Relaxed structures: HfTiN

Films of HfTiN were cut with (010) or (100) faces. Each has the bulk's composition, and bare surfaces. Indices refer to the conventional cell of the ordered crystal (Pmn21). On the tetragonal axes of the simpler crystal in which Ti and Hf aren't told apart, (010) is of the type {100} and (100) is of the type {001}. The in-plane lattice was held at the bulk's, and all atoms relaxed.

The (010) surface of HfTiN (Pmn21), 10.4 Å film, relaxed in PBE (Quantum ESPRESSO):
12
Lattice="5.1167 0 0 0 3.1509 0 0 0 22.7833" pbc="T T F"
Hf 3.942 1.575 6.718
N 0.032 0 7.398
Ti 1.205 1.575 8.303
Ti 3.755 0 9.214
N 2.554 1.575 9.958
Hf 1.304 0 10.954
Hf 3.862 1.575 11.829
N 5.113 0 12.826
Ti 1.196 1.575 13.569
Ti 3.764 0 14.481
N 2.59 1.575 15.386
Hf 1.383 0 16.065
